Relaxed structures: LiF

In LiF, a fraction x of the Li atoms was replaced by Na. Every composition used one cell of 8 atoms with 4 of these sites, and the atoms and the lattice relaxed.

NaLi3F4 (Pm-3m), relaxed in PBE+D3 (SIESTA):
{"group": "Pm-3m", "cell": {"a": 4.238}, "sites": [["F", "1b", 0.5, 0.5, 0.5], ["F", "3d", 0, 0, 0.5], ["Li", "3c", 0, 0.5, 0.5], ["Na", "1a", 0, 0, 0]]}

Na3LiF4 (Pm-3m), unstable to distortion according to a learned potential, relaxed in PBE+D3 (SIESTA):
{"group": "Pm-3m", "cell": {"a": 4.536}, "sites": [["F", "1b", 0.5, 0.5, 0.5], ["F", "3d", 0, 0, 0.5], ["Li", "1a", 0, 0, 0], ["Na", "3c", 0, 0.5, 0.5]]}
